Ti6In6P2N (C2/m)

This crystal was derived from Ti2In2N (R-3m) by replacing 66.7% of the N by P in an ordered pattern.

How was it computed?
The geometry is from r2SCAN (VASP, 520 eV cutoff) under symmetry constraints. Values from PBEsol (VASP) and the machine-learned potential PET-OMAD-S follow a separate relaxation.

Computing times, on virtual CPUs of a shared AMD EPYC server
Method | k-points | One run
r2SCAN (VASP) | 10×10×5 | 15 min on 16 CPUs
PBEsol (VASP) | 10×10×5 | 7.7 min on 16 CPUs
PET-OMAD-S | n/a | under 1 s on 1 CPU
One run is the wall time to compute the 15-atom cell from scratch, at fixed geometry with those k-points, plus any analysis of its bands, orbitals and charges, which differs between methods.

The formation energy's elemental references include orthorhombic P. The density of states is a broadened average over interpolated bands, and can be 20% or more from the value at the Fermi level itself.

Where are the atoms?
data_Ti6In6P2N
_symmetry_space_group_name_H-M 'C2/m'
_symmetry_Int_Tables_number 12
_cell_length_a 5.758
_cell_length_b 9.977
_cell_length_c 10.112
_cell_angle_alpha 90
_cell_angle_beta 100.95
_cell_angle_gamma 90
loop_
_atom_site_label
_atom_site_fract_x
_atom_site_fract_y
_atom_site_fract_z
P1 0 0.1667 0
N1 0 0.5 0
Ti1 0.1897 0.3519 0.1248
Ti2 0.2455 0 0.1244
In1 0.4473 0.1709 0.3569
In2 0.0375 0 0.6431

What does the calculation predict?
Method | Formation energy (eV/atom) | Volume per atom (Å³) | Bulk modulus (GPa) | Density of states within 0.4 eV of E_F (states/eV per atom)
r2SCAN | −0.725 | 19.01 | n/a | 0.57
PBEsol | −0.698 | 18.49 | n/a | 0.59
PET-OMAD-S | −0.704 | 18.37 | 89 | n/a

It has no band gap in r2SCAN, and the states at the Fermi level are mainly Ti d.

What is known of its stability?
At 0 K, PET-OMAD-S finds no imaginary vibration in a supercell of 60 atoms. Its r2SCAN energy of mixing from Ti2In2N and Ti2In2P in the R-3m structure is +8 meV/atom.